Computed properties of Pt5S3Se6Te (P3m1)

The starting structure is that of PtSe2 (P-3m1), with 3/10 of the Se replaced by S and 1/10 of the Se replaced by Te in one ordered arrangement.

Structure relaxed by r2SCAN+D3(BJ) in the program VASP. Also run on that structure: the hybrid HSE06+D3(BJ) (VASP). Relaxed separately: rev-vdW-DF2 (VASP).

Computing times, on virtual CPUs of a shared Intel Xeon server
Method | k-points | One run
r2SCAN+D3(BJ) (VASP) | 9×9×1 | not given
r2SCAN+D3(BJ) (GPAW) | 9×9×1 | 11 min on 8 CPUs
rev-vdW-DF2 (VASP) | 9×9×1 | not given
v2-sregTM (VASP) | 9×9×1 | not given
HSE06+D3(BJ) (VASP) | 8×8×1 | not given
One run is the wall time to compute the 15-atom cell from scratch, at fixed geometry with those k-points, plus any analysis of its bands, orbitals and charges, which differs between methods. HSE06+D3(BJ) (VASP) takes its exact exchange from every second k-point along each axis.

The formation energy's elemental references include the S8 molecule. HSE06+D3(BJ) tends to make a metal's bands too wide and its moments too large, so a GGA is often nearer to measurement. The density of states is a broadened average over interpolated bands, and can be 20% or more from the value at the Fermi level itself. The k-mesh alone can make changes of about 3% in the density of states, so its trend here is hardly resolved.

Property | r2SCAN+D3(BJ) | HSE06+D3(BJ) | rev-vdW-DF2
Formation energy (eV/atom) | −0.435 | n/a | −0.384
Volume per atom (Å³) | 20.40 | n/a | 20.06
Density of states within 0.4 eV of E_F (states/eV per atom) | 0.24 | 0.19 | 0.30

It has no band gap in r2SCAN+D3(BJ), and the states at the Fermi level are mainly Pt d and Se p. It has none in HSE06+D3(BJ) either. The tight-binding model GFN1-xTB has no result, as it relaxes the parent to another structure.

The crystal is trigonal (P3m1). Its primitive cell in POSCAR format:
Pt5S3Se6Te
1.0
-1.8564 3.2154 0
-1.8564 -3.2154 0
0 0 25.6357
S Se Te Pt
3 6 1 5
Direct
0.6667 0.3333 0.1549
0.3333 0.6667 0.4509
0.6667 0.3333 0.944
0.6667 0.3333 0.3553
0.3333 0.6667 0.2507
0.6667 0.3333 0.5474
0.6667 0.3333 0.7505
0.3333 0.6667 0.6491
0.3333 0.6667 0.852
0.3333 0.6667 0.0488
0 0 0.9911
0 0 0.2003
0 0 0.4055
0 0 0.5982
0 0 0.8014